MgMnSSe (R3m)

The starting structure is that of MnSe (Fm-3m), with half of the Mn replaced by Mg and half of the Se replaced by S in one ordered arrangement.

The DFT code relaxed the cell in PBEsol, with the DFT code's soft PAW datasets, plane waves to 420 eV, Gaussian smearing of 0.1 eV. That geometry also served for the hybrid HSE06. A copy was also relaxed with the machine-learned potential MACE-MPA-0.

Computing times, on virtual CPUs of a shared Intel Xeon (Granite Rapids) server
Method | k-points | One run
PBEsol | 12×12×12 | 2.4 min on 2 CPUs
r2SCAN | 12×12×12 | 3.2 min on 2 CPUs
HSE06 | 7×7×7 | 1.6 min on 8 CPUs
MACE-MPA-0 | n/a | under 1 s on 1 CPU
One run is the wall time to compute the 4-atom cell from scratch, at fixed geometry with those k-points, plus any analysis of its bands, orbitals and charges, which differs between methods.

The HSE06 k-mesh misses a band edge, which was reached by a step of 0.13 eV along the PBEsol bands. The formation energy's elemental references include antiferromagnetic fcc Mn and the S8 molecule. Bulk MgMnSSe was computed with parallel spins. At its relaxed geometry under PBEsol, the lower of two antiparallel starts ends about 50 meV per magnetic atom lower, so the moment, gap and stability given are not the ground state's.

The crystal is trigonal (R3m). Its primitive cell in extended XYZ format, in Å:
4
Lattice="-3.7318 0 0 1.8659 -3.2318 0 1.8659 1.0773 6.0913" pbc="T T T"
Mg 0 -2.155 6.014
S 0 0 4.538
Mn 1.866 -1.077 3.117
Se 0 -2.155 1.559

Mg has 3 S at 2.61 and 3 Se at 2.71 Å; Mn has 3 S at 2.58 and 3 Se at 2.66 Å.

At 0 K, MACE-MPA-0 finds no imaginary vibration in a supercell of 32 atoms.

Band gap (eV): PBEsol gives 0.08, HSE06 gives 2.01
Formation energy (eV/atom): PBEsol gives −0.834, MACE-MPA-0 gives −0.880
Spin moment per atom (μB): PBEsol gives 1.25, HSE06 gives 1.25
Volume per atom (Å³): PBEsol gives 18.37, MACE-MPA-0 gives 19.46
Bulk modulus (GPa): MACE-MPA-0 gives 72

The PBEsol gap is so narrow that the bands may be crossed or inverted.